Crystal record: Mg4ZrSiO8 (C2/m)

This crystal was modelled from Mg4ZrTiO8 (C2/m; itself made from Mg2TiO4 by substitution) by replacing Ti by Si.

VASP relaxed the cell in PBEsol, with PBE PAW potentials (O, Mg, Si, Zr_sv), a 520 eV cutoff, Gaussian smearing of 0.02 eV. That geometry also served for LAK (VASP). A copy was also relaxed with the machine-learned potential SevenNet-l3i5.

Computing times, on virtual CPUs of a shared server
Method | k-points | One run
PBEsol (VASP) | 5×5×5 | 2.4 min on 2 CPUs
LAK (VASP) | 5×5×5 | 5.8 min on 2 CPUs
SevenNet-l3i5 | n/a | 1.7 s on 1 CPU
One run is the wall time to compute the 14-atom cell from scratch, at fixed geometry with those k-points, plus any analysis of its bands, orbitals and charges, which differs between methods.

data_Mg4ZrSiO8
_symmetry_space_group_name_H-M 'C2/m'
_symmetry_Int_Tables_number 12
_cell_length_a 10.361
_cell_length_b 5.924
_cell_length_c 6.006
_cell_angle_alpha 90
_cell_angle_beta 125.25
_cell_angle_gamma 90
loop_
_atom_site_label
_atom_site_fract_x
_atom_site_fract_y
_atom_site_fract_z
O1 0.0014 0.2784 0.2757
O2 0.288 0 0.2936
O3 0.2612 0 0.7353
Mg1 0.863 0 0.1226
Mg2 0.25 0.25 0.5
Si1 0 0.5 0.5
Zr1 0 0.5 0

Zr has 6 O at 2.03 to 2.11 Å; Si has 6 O at 1.79 to 1.89 Å.

Band gap (eV): PBEsol gives 3.11, LAK gives 3.90
Formation energy (eV/atom): PBEsol gives −2.891, SevenNet-l3i5 gives −2.745
Volume per atom (Å³): PBEsol gives 10.75, SevenNet-l3i5 gives 11.12
Bulk modulus (GPa): SevenNet-l3i5 gives 140
Harmonic-mean electron mass (m_e): PBEsol gives 0.482

In PBEsol the gap is indirect; the valence edge is mainly O p; the conduction edge is mainly Zr d, Si s and O s.

At 0 K, SevenNet-l3i5 finds no imaginary vibration at the zone centre.